Relaxed structures: YNbO4

Hydrostatic pressure was applied to YNbO4. The atoms and the lattice relaxed at each pressure.

YNbO4 (P-4m2), unstable to distortion according to a learned potential, relaxed in LDA (GPAW) (doubtful):
{"group": "P-4m2", "cell": {"a": 3.514, "c": 5.275}, "sites": [["Nb", "1a", 0, 0, 0], ["O", "2g", 0, 0.5, 0.2679], ["O", "2g", 0, 0.5, 0.8219], ["Y", "1c", 0.5, 0.5, 0.5]]}

YNbO4 (P-4m2), at 1.5 GPa, relaxed in LDA (GPAW) (doubtful):
{"group": "P-4m2", "cell": {"a": 3.508, "c": 5.256}, "sites": [["Nb", "1a", 0, 0, 0], ["O", "2g", 0, 0.5, 0.2668], ["O", "2g", 0, 0.5, 0.8201], ["Y", "1c", 0.5, 0.5, 0.5]]}

YNbO4 (P-4m2), at 3 GPa, relaxed in LDA (GPAW) (doubtful):
{"group": "P-4m2", "cell": {"a": 3.501, "c": 5.237}, "sites": [["Nb", "1a", 0, 0, 0], ["O", "2g", 0, 0.5, 0.2657], ["O", "2g", 0, 0.5, 0.8185], ["Y", "1c", 0.5, 0.5, 0.5]]}

YNbO4 (P-4m2), at 6 GPa, relaxed in LDA (GPAW) (doubtful):
{"group": "P-4m2", "cell": {"a": 3.488, "c": 5.203}, "sites": [["Nb", "1a", 0, 0, 0], ["O", "2g", 0, 0.5, 0.2637], ["O", "2g", 0, 0.5, 0.8153], ["Y", "1c", 0.5, 0.5, 0.5]]}
